Relaxed structures from a DFT study of Ta on Ga's site in Ga2O3 (C2/m)

They can include metastable forms and reference structures, such as a clean host or a free molecule. Learned potentials proposed many of the starting structures, and made any amorphous part.

A periodic cell (Ga31O48Ta, charge +2), relaxed in r2SCAN:
80
Lattice="7.5168 1.5199 -5.6385 -6.1282 7.5993 -0.0024 4.7396 7.5993 5.6432" pbc="T T T"
O 3.429 6.084 -5.309
Ga 5.228 3.061 -4.613
Ga 5.315 6.089 -4.605
O 7.254 3.089 -4.243
O 1.132 7.575 -4.247
Ga 2.16 5.986 -3.966
Ta 2.102 9.132 -3.977
O 4.897 7.624 -3.454
O 5.051 1.528 -3.44
O 4.95 4.566 -3.443
O 2.588 3.055 -2.242
O 2.565 6.094 -2.195
O 8.714 7.603 -2.185
O 2.594 9.126 -2.194
O 2.564 12.159 -2.191
Ga 5.424 4.562 -1.663
Ga -0.677 6.077 -1.658
Ga 5.411 7.6 -1.674
Ga 5.408 10.644 -1.677
Ga -0.698 9.123 -1.637
O 0.304 4.549 -1.375
O 6.417 6.087 -1.383
O 0.324 7.61 -1.394
O 6.41 9.123 -1.403
O 0.32 10.64 -1.404
O 6.419 12.156 -1.399
Ga 2.224 1.552 -1.13
Ga 2.21 4.554 -1.054
Ga 8.312 9.121 -1.052
Ga 8.322 6.092 -1.036
Ga 2.193 7.554 -0.952
Ga 2.19 10.698 -0.952
O 4.089 4.547 -0.355
O -2.037 6.095 -0.366
O 4.078 7.602 -0.359
O -2.05 9.104 -0.362
O 4.079 10.648 -0.356
O 10.235 9.121 -0.325
O 4.088 13.698 -0.333
O 2.031 3.026 0.334
O -4.081 7.596 0.347
O 2.029 9.13 0.34
O 8.134 10.63 0.342
O 2.034 6.06 0.363
O 8.131 7.613 0.354
O 2.029 12.184 0.371
Ga -2.121 7.597 1.03
Ga 3.921 9.123 1.043
Ga -2.214 10.633 1.046
Ga 3.84 15.191 1.031
Ga 3.919 6.063 1.054
Ga 3.919 12.171 1.069
O -0.301 4.603 1.383
O 5.809 6.066 1.391
O -0.259 7.616 1.366
O 5.81 9.106 1.379
O -0.308 10.622 1.357
O 5.827 12.153 1.363
Ga 6.796 10.62 1.642
Ga 0.764 3.157 1.68
Ga 0.724 6.104 1.691
Ga 6.794 7.587 1.652
Ga 0.726 9.137 1.683
Ga 0.672 12.147 1.653
O 3.537 4.545 2.211
O 3.539 7.595 2.191
O -2.63 9.089 2.184
O 3.566 10.638 2.207
O 3.581 13.702 2.214
O 1.202 9.113 3.445
O 1.197 12.13 3.41
O 1.175 15.197 3.421
Ga 4.017 7.594 3.953
Ga 4.038 10.627 3.982
Ga -2.1 12.161 3.983
O 5.039 9.1 4.303
O -1.09 13.685 4.296
Ga 0.843 13.639 4.511
Ga 0.808 10.628 4.577
O 2.704 10.628 5.299

A periodic cell (Ga31O48Ta, charge +2), relaxed in r2SCAN:
80
Lattice="7.5168 1.5199 -5.6385 -6.1282 7.5993 -0.0024 4.7396 7.5993 5.6432" pbc="T T T"
O 3.454 6.121 -5.285
Ga 5.284 3.017 -4.607
Ga 5.326 5.984 -4.627
O 7.191 3.05 -4.28
O 1.061 7.579 -4.271
Ga 8.209 4.553 -3.983
Ga 2.085 6.074 -3.996
Ga 1.991 9.113 -3.964
O 4.924 1.505 -3.444
O 4.935 4.54 -3.441
O 5.005 7.594 -3.395
O 2.585 3.05 -2.209
O 2.581 6.093 -2.226
O 8.693 7.593 -2.194
O 2.584 9.119 -2.227
O 2.58 12.145 -2.22
Ga 5.428 4.534 -1.675
Ga -0.673 6.069 -1.699
Ga -0.69 9.106 -1.697
Ga 5.466 7.569 -1.549
Ga 5.464 10.666 -1.543
O 0.302 4.551 -1.368
O 6.437 6.047 -1.394
O 0.297 7.593 -1.359
O 6.435 9.117 -1.431
O 0.293 10.618 -1.38
O 6.433 12.193 -1.383
Ga 2.172 1.554 -1.088
Ga 2.215 4.577 -1.072
Ga 2.213 7.601 -1.065
Ga 2.206 10.637 -1.056
Ga 8.339 6.06 -1.041
Ga 8.341 9.114 -1.035
O 4.098 4.567 -0.362
O -2.018 6.119 -0.354
O 4.09 7.603 -0.34
O -2.024 9.077 -0.349
O 10.21 9.114 -0.347
O 4.087 10.633 -0.337
O 4.079 13.669 -0.348
O 2.047 6.074 0.332
O 8.143 7.596 0.347
O 2.043 9.114 0.329
O 8.147 10.648 0.337
O 2.025 12.145 0.342
O 2.063 3.003 0.365
O -4.106 7.599 0.407
Ga -2.197 10.734 1.023
Ga 3.897 15.183 1.033
Ga 3.928 6.101 1.05
Ta -2.195 7.598 1.107
Ga 3.925 9.123 1.063
Ga 3.903 12.155 1.055
O -0.302 4.569 1.367
O 5.829 6.092 1.381
O -0.252 7.595 1.369
O 5.838 9.121 1.366
O -0.312 10.632 1.377
O 5.823 12.158 1.369
Ga 0.696 12.167 1.648
Ga 0.784 6.032 1.673
Ga 6.84 7.605 1.683
Ga 0.776 9.167 1.663
Ga 6.829 10.646 1.664
O 3.538 4.584 2.207
O 3.532 7.606 2.205
O -2.513 9.117 2.249
O 3.537 10.635 2.207
O 3.527 13.673 2.204
O 1.171 9.11 3.433
O 1.183 12.152 3.422
O 1.163 15.203 3.469
Ga 4.014 7.606 3.975
Ga 4.037 10.637 3.968
Ga -2.117 12.178 3.98
O 5.026 9.117 4.27
O -1.11 13.689 4.273
Ga 0.782 13.649 4.544
Ga 0.822 10.636 4.576
O 2.698 10.631 5.272

A periodic cell (Ga31O48Ta, charge +1, atomic moments summing to 0.8 μB), relaxed in r2SCAN:
80
Lattice="7.5168 1.5199 -5.6385 -6.1282 7.5993 -0.0024 4.7396 7.5993 5.6432" pbc="T T T"
O 3.425 6.078 -5.296
Ga 5.291 2.999 -4.602
Ga 5.326 5.971 -4.617
O 7.201 3.034 -4.272
O 1.068 7.576 -4.266
Ga 8.224 4.54 -3.98
Ga 2.088 6.067 -3.992
Ga 2.018 9.104 -3.961
O 4.929 1.492 -3.437
O 4.934 4.509 -3.437
O 4.977 7.499 -3.405
O 2.578 3.054 -2.218
O 2.567 6.088 -2.218
O 8.694 7.588 -2.189
O 2.58 9.111 -2.215
O 2.579 12.142 -2.211
Ga 5.431 4.535 -1.672
Ga -0.698 6.06 -1.681
Ga -0.703 9.112 -1.678
Ga 5.443 7.566 -1.603
Ga 5.436 10.655 -1.602
O 0.3 4.55 -1.381
O 6.435 6.049 -1.376
O 0.282 7.588 -1.367
O 6.419 9.111 -1.418
O 0.302 10.62 -1.384
O 6.426 12.174 -1.38
Ga 2.191 1.56 -1.077
Ga 2.209 4.574 -1.067
Ga 2.201 7.597 -1.058
Ga 2.207 10.633 -1.052
Ga 8.336 6.057 -1.039
Ga 8.328 9.105 -1.035
O 4.099 4.583 -0.36
O -2.03 6.011 -0.349
O 4.092 7.602 -0.344
O 10.213 9.104 -0.349
O -2.03 9.173 -0.348
O 4.091 10.629 -0.339
O 4.085 13.667 -0.349
O 2.039 3.03 0.346
O 2.045 6.079 0.335
O 2.044 9.114 0.336
O 8.149 10.627 0.34
O 2.035 12.146 0.343
O -4.106 7.592 0.394
O 8.15 7.59 0.355
Ga 3.935 6.109 1.045
Ga -2.194 10.738 1.026
Ga 3.904 15.175 1.042
Ta -2.194 7.591 1.092
Ga 3.93 9.122 1.057
Ga 3.911 12.15 1.053
O -0.283 4.548 1.378
O 5.838 6.091 1.389
O -0.241 7.59 1.374
O 5.839 9.114 1.375
O -0.288 10.641 1.376
O 5.82 12.154 1.374
Ga 0.774 6.027 1.676
Ga 6.846 7.603 1.69
Ga 0.764 9.158 1.668
Ga 6.826 10.642 1.657
Ga 0.707 12.167 1.652
O 3.544 4.605 2.207
O 3.545 7.61 2.209
O -2.541 9.203 2.232
O 3.546 10.63 2.209
O 3.529 13.665 2.206
O 1.172 9.102 3.439
O 1.186 12.139 3.423
O 1.179 15.196 3.476
Ga 4.028 7.598 3.98
Ga 4.041 10.631 3.975
Ga -2.107 12.167 3.978
O 5.038 9.112 4.266
O -1.098 13.68 4.27
Ga 0.814 10.624 4.583
Ga 0.797 13.632 4.561
O 2.7 10.606 5.278

A periodic cell (Ga63O96Ta, charge +2), relaxed in r2SCAN:
160
Lattice="0 -12.1589 0 10.8679 0 5.6456 -2.7772 -6.0795 11.2817" pbc="T T T"
O -0.306 -10.62 1.364
O -0.284 -7.598 1.369
O -0.284 -4.555 1.369
O -0.306 -1.534 1.365
Ga 0.606 -12.157 1.7
Ga 0.703 -9.112 1.668
Ga 0.706 -6.076 1.665
Ga 0.704 -3.041 1.669
O 3.559 -7.591 2.217
O 3.56 -4.564 2.216
O 3.617 -10.646 2.255
O 3.616 -1.51 2.255
O 1.211 -12.159 3.428
O 1.207 -9.132 3.432
O 1.193 -6.079 3.436
O 1.206 -3.025 3.433
Ga 4.038 -7.584 3.994
Ga 4.038 -4.57 3.992
Ga 4.069 -10.615 4.102
Ga 4.067 -1.538 4.102
O 5.048 -12.157 4.217
O 5.048 -9.101 4.262
O 5.045 -6.077 4.267
O 5.046 -3.053 4.262
Ga 0.81 -13.676 4.599
Ga 6.959 -12.157 4.622
Ga 0.811 -10.64 4.598
Ga 6.958 -9.104 4.609
Ga 0.826 -7.601 4.591
Ga 6.957 -6.078 4.598
Ga 0.826 -4.557 4.592
Ga 6.955 -3.052 4.611
O 2.695 -13.672 5.312
O 8.83 -12.159 5.299
O 2.696 -10.641 5.311
O 8.828 -9.119 5.295
O 2.709 -7.601 5.295
O 8.838 -6.079 5.293
O 2.709 -4.554 5.294
O 8.827 -3.039 5.295
O 0.644 -12.157 5.992
O 6.761 -10.638 5.995
O 0.652 -9.122 5.989
O 6.78 -7.596 5.994
O 0.656 -6.079 5.995
O 6.779 -4.561 5.995
O 0.651 -3.035 5.99
O 6.76 -1.518 5.995
Ga 2.516 -12.157 6.716
Ga 8.648 -10.631 6.698
Ga 2.526 -9.113 6.7
Ga 8.667 -7.596 6.696
Ga 2.537 -6.077 6.678
Ga 8.668 -4.563 6.696
Ga 2.526 -3.043 6.699
Ga 8.646 -1.527 6.698
O -1.687 -13.678 7.019
O 4.437 -12.154 6.996
O -1.688 -10.632 7.019
O 4.437 -9.116 7.02
O -1.669 -7.591 7.04
O 4.439 -6.075 7.029
O -1.668 -4.562 7.04
O 4.437 -3.035 7.02
Ga -0.683 -15.19 7.293
Ga 5.435 -13.673 7.318
Ga -0.697 -12.155 7.296
Ga 5.436 -10.635 7.319
Ga -0.682 -9.121 7.292
Ga 5.445 -7.596 7.299
Ga -0.663 -6.076 7.31
Ga 5.445 -4.554 7.3
O 8.308 -12.159 7.849
O 2.156 -4.565 7.849
O 2.164 -13.682 7.858
O 2.164 -10.633 7.857
O 8.296 -9.115 7.851
O 2.157 -7.59 7.85
O 8.313 -6.079 7.853
O 8.295 -3.044 7.851
O -0.193 -15.191 9.075
O 5.918 -13.675 9.084
O -0.203 -12.158 9.069
O 5.918 -10.642 9.085
O -0.194 -9.125 9.074
O 5.911 -7.602 9.077
O -0.226 -6.079 9.116
O 5.913 -4.555 9.077
Ga 2.666 -13.679 9.618
Ga 8.765 -12.161 9.63
Ga 2.666 -10.642 9.618
Ga 8.784 -9.124 9.621
Ga 2.692 -7.598 9.59
Ga 8.801 -6.083 9.622
Ga 2.691 -4.559 9.589
Ga 8.784 -3.042 9.621
O 3.648 -15.2 9.931
O 9.781 -13.675 9.9
O 3.652 -12.16 9.912
O 9.782 -10.648 9.901
O 3.647 -9.118 9.93
O 9.791 -7.609 9.911
O 3.655 -6.078 9.948
O 9.79 -4.556 9.911
Ga -0.61 -16.683 10.19
Ga 5.573 -15.193 10.235
Ga -0.572 -13.667 10.22
Ga 5.561 -12.159 10.246
Ga -0.573 -10.649 10.219
Ga 5.572 -9.123 10.235
Ga -0.611 -7.634 10.19
Ga 5.585 -6.079 10.224
O 1.34 -16.766 10.933
O 7.453 -15.2 10.935
O 1.321 -13.675 10.926
O 7.439 -12.159 10.942
O 1.32 -10.64 10.926
O 7.453 -9.118 10.935
O 1.34 -7.551 10.935
O 7.462 -6.079 10.93
O 5.382 -13.685 11.642
O -0.732 -12.158 11.629
O 5.382 -10.632 11.641
O 5.404 -7.594 11.63
O 5.405 -4.563 11.629
O -0.701 -15.24 11.653
O -0.701 -9.077 11.652
O -0.745 -6.078 11.706
Ga 1.166 -15.107 12.31
Ga 7.271 -13.679 12.337
Ga 1.142 -12.157 12.332
Ga 7.271 -10.638 12.337
Ga 1.167 -9.208 12.307
Ga 7.301 -7.598 12.326
Ga 7.301 -4.561 12.326
Ta 1.162 -6.078 12.39
O 3.047 -15.214 12.671
O 3.046 -12.156 12.658
O 3.049 -9.099 12.67
O 3.099 -6.077 12.671
Ga 4.055 -13.669 12.948
Ga 4.055 -10.643 12.948
Ga 4.143 -16.673 12.963
Ga 4.143 -7.64 12.966
O 6.905 -15.208 13.489
O 6.915 -12.159 13.498
O 6.904 -9.109 13.489
O 6.906 -6.08 13.484
O 4.528 -16.721 14.734
O 4.53 -13.68 14.717
O 4.529 -10.635 14.717
O 4.528 -7.594 14.737
Ga 7.375 -15.196 15.262
Ga 7.396 -12.162 15.269
Ga 7.373 -9.127 15.262
Ga 7.368 -6.082 15.258
O 8.374 -16.722 15.562
O 8.396 -13.688 15.557
O 8.395 -10.634 15.556
O 8.373 -7.6 15.562

A periodic cell (Ga31O48Ta, charge +2), relaxed in HSE06:
80
Lattice="7.5168 1.5199 -5.6385 -6.1282 7.5993 -0.0024 4.7396 7.5993 5.6432" pbc="T T T"
O 3.459 6.121 -5.278
Ga 5.291 3.013 -4.606
Ga 5.329 5.98 -4.627
O 7.199 3.048 -4.281
O 1.071 7.58 -4.274
Ga 8.209 4.549 -3.983
Ga 2.086 6.076 -3.995
Ga 1.991 9.114 -3.956
O 4.948 1.502 -3.446
O 4.953 4.54 -3.443
O 5.015 7.613 -3.399
O 2.562 3.051 -2.207
O 2.563 6.094 -2.222
O 8.672 7.591 -2.199
O 2.561 9.12 -2.219
O 2.558 12.144 -2.219
Ga 5.431 4.54 -1.676
Ga -0.664 6.074 -1.7
Ga -0.679 9.108 -1.699
Ga 5.464 7.577 -1.553
Ga 5.459 10.659 -1.552
O 0.298 4.556 -1.367
O 6.426 6.054 -1.389
O 0.296 7.596 -1.361
O 6.428 9.119 -1.414
O 0.284 10.624 -1.378
O 6.425 12.183 -1.381
Ga 2.162 1.558 -1.088
Ga 2.211 4.582 -1.072
Ga 2.21 7.604 -1.061
Ga 2.199 10.638 -1.054
Ga 8.334 6.059 -1.044
Ga 8.339 9.109 -1.037
O 4.096 4.565 -0.367
O -2.016 6.128 -0.363
O -2.021 9.065 -0.361
O 10.21 9.116 -0.357
O 4.078 13.669 -0.36
O 4.088 7.602 -0.343
O 4.085 10.635 -0.344
O 2.049 6.075 0.345
O 2.044 9.116 0.344
O 8.154 10.645 0.345
O 2.028 12.145 0.348
O 2.067 3.002 0.372
O -4.1 7.597 0.424
O 8.148 7.595 0.355
Ga -2.193 10.739 1.019
Ga 3.903 15.18 1.03
Ga 3.933 6.108 1.058
Ta -2.199 7.597 1.09
Ga 3.93 9.126 1.066
Ga 3.913 12.158 1.053
O -0.297 4.563 1.365
O 5.837 6.088 1.381
O -0.263 7.593 1.366
O 5.844 9.121 1.371
O -0.309 10.628 1.373
O 5.834 12.16 1.368
Ga 0.692 12.163 1.643
Ga 0.77 6.032 1.67
Ga 6.835 7.604 1.68
Ga 0.763 9.159 1.662
Ga 6.828 10.645 1.66
O 3.563 4.582 2.207
O 3.558 7.611 2.21
O -2.501 9.1 2.239
O 3.561 10.64 2.206
O 3.55 13.673 2.202
O 1.153 9.109 3.432
O 1.161 12.148 3.422
O 1.136 15.202 3.473
Ga 4.025 7.605 3.979
Ga 4.04 10.644 3.967
Ga -2.108 12.171 3.982
O 5.018 9.123 4.273
O -1.114 13.685 4.275
Ga 0.773 13.642 4.542
Ga 0.816 10.63 4.577
O 2.697 10.64 5.266

A periodic cell (Ga31O48Ta, charge +1, net moment 1 μB), relaxed in HSE06:
80
Lattice="7.5168 1.5199 -5.6385 -6.1282 7.5993 -0.0024 4.7396 7.5993 5.6432" pbc="T T T"
O 3.422 6.072 -5.288
Ga 5.3 3.002 -4.603
Ga 5.329 5.986 -4.61
O 7.211 3.032 -4.273
O 1.077 7.577 -4.267
Ga 8.223 4.537 -3.977
Ga 2.085 6.067 -3.988
Ga 2.019 9.103 -3.958
O 4.953 1.494 -3.442
O 4.955 4.513 -3.44
O 4.994 7.507 -3.413
O 2.555 3.053 -2.214
O 2.544 6.085 -2.212
O 8.675 7.588 -2.191
O 2.557 9.107 -2.209
O 2.56 12.141 -2.208
Ga 5.434 4.542 -1.672
Ga -0.695 6.062 -1.681
Ga -0.7 9.116 -1.679
Ga 5.437 7.568 -1.615
Ga 5.433 10.654 -1.618
O 0.292 4.55 -1.379
O 6.427 6.053 -1.369
O 0.272 7.591 -1.364
O 6.409 9.112 -1.415
O 0.294 10.625 -1.383
O 6.421 12.171 -1.374
Ga 2.185 1.558 -1.072
Ga 2.201 4.573 -1.06
Ga 2.195 7.595 -1.051
Ga 8.331 6.058 -1.041
Ga 8.321 9.106 -1.038
Ga 2.203 10.632 -1.05
O 4.098 4.577 -0.362
O -2.031 5.998 -0.36
O 10.214 9.108 -0.357
O -2.032 9.184 -0.36
O 4.086 13.667 -0.36
O 4.09 7.599 -0.348
O 4.091 10.629 -0.347
O 2.043 9.114 0.348
O 8.153 10.626 0.35
O 2.037 3.033 0.352
O 2.044 6.079 0.35
O -4.105 7.589 0.403
O 8.153 7.594 0.361
O 2.039 12.147 0.351
Ga 3.94 6.11 1.047
Ga -2.191 10.723 1.029
Ga 3.911 15.175 1.037
Ta -2.183 7.589 1.06
Ga 3.935 9.12 1.053
Ga 3.92 12.15 1.051
O -0.275 4.542 1.377
O 5.846 6.09 1.391
O -0.243 7.59 1.372
O 5.846 9.113 1.378
O -0.279 10.642 1.373
O 5.83 12.152 1.375
Ga 0.759 6.029 1.675
Ga 6.844 7.602 1.69
Ga 0.754 9.153 1.668
Ga 6.825 10.639 1.658
Ga 0.706 12.166 1.651
O 3.568 4.599 2.203
O 3.565 7.611 2.21
O -2.523 9.196 2.221
O 3.565 10.63 2.207
O 3.553 13.665 2.202
O 1.155 9.106 3.439
O 1.166 12.141 3.426
O 1.162 15.197 3.477
Ga 4.035 7.599 3.981
Ga 4.039 10.634 3.975
Ga -2.098 12.163 3.977
O 5.03 9.116 4.268
O -1.102 13.679 4.272
Ga 0.808 10.625 4.587
Ga 0.795 13.632 4.567
O 2.698 10.615 5.277

A periodic cell (Ga31O48Ta, charge +2), relaxed in DD-RSH-CAM:
80
Lattice="7.5168 1.5199 -5.6385 -6.1282 7.5993 -0.0024 4.7396 7.5993 5.6432" pbc="T T T"
O 3.464 6.119 -5.269
Ga 5.3 3.012 -4.613
Ga 5.334 5.976 -4.632
O 7.207 3.045 -4.289
O 1.081 7.582 -4.284
Ga 8.205 4.547 -3.984
Ga 2.082 6.078 -3.996
Ga 1.989 9.113 -3.953
O 4.993 1.502 -3.45
O 4.993 4.538 -3.446
O 5.043 7.62 -3.409
O 2.523 3.053 -2.205
O 2.522 6.095 -2.215
O 8.634 7.591 -2.197
O 2.518 9.12 -2.207
O 2.517 12.145 -2.213
Ga 5.436 4.542 -1.672
Ga -0.655 6.075 -1.701
Ga -0.669 9.109 -1.698
Ga 5.465 7.581 -1.557
Ga 5.46 10.655 -1.556
O 0.291 4.557 -1.359
O 6.416 6.058 -1.377
O 0.29 7.596 -1.352
O 6.421 9.118 -1.398
O 0.278 10.626 -1.368
O 6.417 12.178 -1.373
Ga 2.152 1.561 -1.086
Ga 2.204 4.583 -1.066
Ga 8.326 6.06 -1.038
Ga 2.204 7.604 -1.05
Ga 8.334 9.108 -1.032
Ga 2.193 10.64 -1.044
O 4.088 4.562 -0.375
O -2.022 6.128 -0.375
O 4.083 7.6 -0.352
O -2.027 9.064 -0.373
O 10.205 9.117 -0.369
O 4.08 10.635 -0.355
O 4.071 13.67 -0.371
O 2.073 3.002 0.382
O 2.055 6.074 0.359
O -4.093 7.597 0.436
O 8.158 7.596 0.366
O 2.05 9.117 0.359
O 8.164 10.644 0.356
O 2.036 12.147 0.359
Ga -2.189 10.742 1.013
Ga 3.922 12.158 1.046
Ga 3.913 15.181 1.023
Ga 3.94 6.108 1.054
Ta -2.193 7.596 1.072
Ga 3.937 9.127 1.06
O -0.293 4.56 1.357
O 5.844 6.089 1.373
O -0.259 7.593 1.36
O 5.851 9.122 1.365
O -0.304 10.629 1.365
O 5.844 12.161 1.359
Ga 0.688 12.163 1.641
Ga 0.761 6.03 1.669
Ga 6.83 7.604 1.677
Ga 0.755 9.159 1.662
Ga 6.824 10.646 1.656
O 3.604 4.582 2.205
O 3.599 7.612 2.206
O -2.474 9.092 2.228
O 3.603 10.642 2.201
O 3.594 13.673 2.196
O 1.116 9.108 3.435
O 1.123 12.146 3.425
O 1.096 15.201 3.476
Ga 4.032 7.605 3.981
Ga 4.045 10.645 3.969
Ga -2.102 12.168 3.985
O 5.011 9.124 4.282
O -1.121 13.683 4.281
Ga 0.764 13.638 4.545
Ga 0.809 10.627 4.582
O 2.69 10.643 5.257

A periodic cell (Ga31O48Ta, charge +1, net moment 1 μB), relaxed in DD-RSH-CAM:
80
Lattice="7.5168 1.5199 -5.6385 -6.1282 7.5993 -0.0024 4.7396 7.5993 5.6432" pbc="T T T"
O 3.427 6.078 -5.28
Ga 5.311 3.012 -4.613
Ga 5.332 5.993 -4.618
O 7.222 3.037 -4.285
O 1.087 7.585 -4.281
Ga 8.216 4.544 -3.982
Ga 2.077 6.073 -3.99
Ga 2.018 9.109 -3.96
O 4.999 1.504 -3.449
O 5.001 4.522 -3.444
O 5.027 7.51 -3.419
O 2.514 3.061 -2.215
O 2.497 6.092 -2.207
O 8.635 7.595 -2.189
O 2.51 9.112 -2.203
O 2.517 12.148 -2.207
Ga 5.44 4.55 -1.668
Ga -0.688 6.064 -1.686
Ga -0.692 9.127 -1.683
Ga 5.441 7.575 -1.617
Ga 5.436 10.66 -1.622
O 0.283 4.553 -1.371
O 6.419 6.062 -1.355
O 6.399 9.119 -1.401
O 0.288 10.633 -1.373
O 6.412 12.175 -1.362
O 0.256 7.597 -1.345
Ga 2.17 1.569 -1.077
Ga 2.193 4.576 -1.054
Ga 8.324 6.066 -1.036
Ga 2.186 7.6 -1.041
Ga 8.314 9.113 -1.032
Ga 2.196 10.64 -1.044
O 4.088 4.582 -0.375
O -2.041 6.004 -0.372
O 4.083 7.601 -0.36
O 10.208 9.115 -0.371
O -2.042 9.192 -0.372
O 4.083 10.635 -0.361
O 4.078 13.677 -0.374
O 2.043 3.04 0.359
O 2.049 6.084 0.361
O -4.098 7.596 0.406
O 8.163 7.601 0.371
O 2.049 9.119 0.359
O 8.162 10.632 0.359
O 2.046 12.156 0.361
Ga 3.947 6.111 1.039
Ta -2.178 7.596 1.046
Ga 3.943 9.124 1.044
Ga -2.186 10.728 1.02
Ga 3.926 12.155 1.041
Ga 3.92 15.185 1.026
O -0.27 4.55 1.364
O 5.853 6.096 1.381
O -0.237 7.598 1.374
O 5.852 9.119 1.37
O -0.273 10.647 1.359
O 5.835 12.158 1.362
Ga 0.7 12.172 1.646
Ga 0.753 6.034 1.674
Ga 6.837 7.608 1.683
Ga 0.752 9.162 1.669
Ga 6.819 10.646 1.651
O 3.611 4.602 2.199
O 3.606 7.614 2.202
O -2.491 9.206 2.213
O 3.605 10.636 2.199
O 3.598 13.673 2.193
O 1.116 9.113 3.444
O 1.124 12.144 3.426
O 1.126 15.203 3.477
Ga 4.037 7.604 3.979
Ga 4.04 10.638 3.974
Ga -2.092 12.168 3.978
O 5.019 9.121 4.274
O -1.11 13.685 4.277
Ga 0.799 10.631 4.596
Ga 0.781 13.634 4.563
O 2.691 10.621 5.266
